Magnetic moments of La4Cr2Os4O19 (I222)

The starting structure is that of La4Os6O19 (I222), with the Os on one of its sites replaced by Cr.

VASP relaxed the atoms and the lattice in PBE+U, with PBE PAW potentials (O, Cr_pv, La, Os), a 520 eV cutoff, Gaussian smearing of 0.05 eV, U = 3.7 eV on Cr d and 4×4×4 k-points along the computed cell's own vectors. r2SCAN was run once at that geometry, with no U, from the same starting spins. Its potential for Cr has the 3p shell in the core. The spins are collinear and spin–orbit coupling is left out, so no moment has an orbital part. An atom's moment is the part within a sphere round it, so the atoms' moments needn't add up to the cell's. In a test, such moments on V to Ni lay typically 0.2 to 0.4 μB from measured ordered moments. In a test, a search of spin orders like the one below ended with antiparallel spins for three in four known antiferromagnets, and with parallel ones for seven in eight ferromagnets.

Computing times, on virtual CPUs of a shared Intel Xeon server
Method | k-points | Work | Runs | Total CPU time
PBE+U (VASP) | 4×4×4 | 1 cell of 29 atoms, relaxed | 9 | 22 h
r2SCAN (VASP) | 4×4×4 | 1 cell of 29 atoms, fixed geometry | 1 | 8 h
A total includes any relaxation, mostly from another method's geometry, and further runs for band edges, spin states, other properties or references, whose cells and meshes can differ.

In a metal, r2SCAN tends to overstate moments. The PBE+U formation energy is against the pure elements, each relaxed by the same method but with no U on Cr. It includes the fitted corrections of Wang et al. (2021) that the Materials Project uses: −0.687 eV for each O and −1.999 eV for each Cr. In a test on known compounds, such values lay typically 0.05 eV per atom from measured enthalpies, and over 0.18 in one case of ten. It doesn't show whether the crystal is stable against other compounds.

Net spin moment of the 29-atom cell: PBE+U gives 0.00 μB, r2SCAN gives 0.00 μB
Formation energy: PBE+U gives −2.493 eV/atom
Volume: PBE+U gives 12.89 Å³ per atom

In PBE+U the state given has antiparallel spins that cancel, and no gap or one of under 0.1 eV. Its spins started with sizes of 4 μB on Cr and 1 μB on some of the Os. The crystal was first relaxed from a start with parallel spins, and two other patterns of signs were then tried at that geometry. The lower lay 8 meV per atom of Cr or Os below the first state, so it was relaxed in its turn and is the one given. The first had parallel spins, with a net moment of 6.17 μB for this cell. So small a difference leaves the true order open. The relaxation kept the symmetry of the atoms and their starting spins. Any distortions of under 0.02 Å were then averaged out. r2SCAN reached another spin state than PBE+U did.

The crystal is orthorhombic (I222). Its 29-atom cell in POSCAR format:
La4Cr2Os4O19
1.0
-4.6053 4.5051 4.5028
4.6053 -4.5051 4.5028
4.6053 4.5051 -4.5028
O Cr La Os
19 2 4 4
Direct
0.3239 0.3239 0
0 0.673 0.673
0.3338 0 0.3338
0 0.327 0.327
0.6662 0 0.6662
0.6761 0.6761 0
0 0 0
0.0597 0.3216 0.6942
0.7409 0.3759 0.6795
0.3669 0.3181 0.6297
0.6964 0.0614 0.3205
0.3116 0.6819 0.0488
0.2591 0.9386 0.635
0.6884 0.7372 0.3703
0.6331 0.2628 0.9512
0.3036 0.6241 0.365
0.9403 0.6344 0.2619
0.3726 0.6784 0.7381
0.6274 0.3656 0.3058
0.5 0.1458 0.6458
0.5 0.8542 0.3542
0.9789 0.3057 0.9859
0.6802 0.6943 0.6731
0.0211 0.007 0.3269
0.3198 0.993 0.0141
0.8611 0.3611 0.5
0.3653 0.5 0.8653
0.6347 0.5 0.1347
0.1389 0.6389 0.5

Spin moments in μB, in the same order of atoms:
PBE+U: 0.00 0.01 0.00 −0.01 0.00 0.00 0.00 0.01 −0.04 −0.01 0.05 0.01 −0.05 0.01 −0.01 0.04 0.00 0.00 0.00 2.83 −2.83 0.00 0.00 0.00 0.00 0.04 0.00 0.00 −0.04
r2SCAN: 0.07 −0.01 0.00 0.01 0.00 −0.07 0.00 0.03 0.08 −0.01 0.12 0.02 −0.12 0.01 −0.02 −0.08 −0.02 −0.03 0.02 2.67 −2.67 0.01 −0.01 −0.01 0.01 1.25 0.00 0.00 −1.25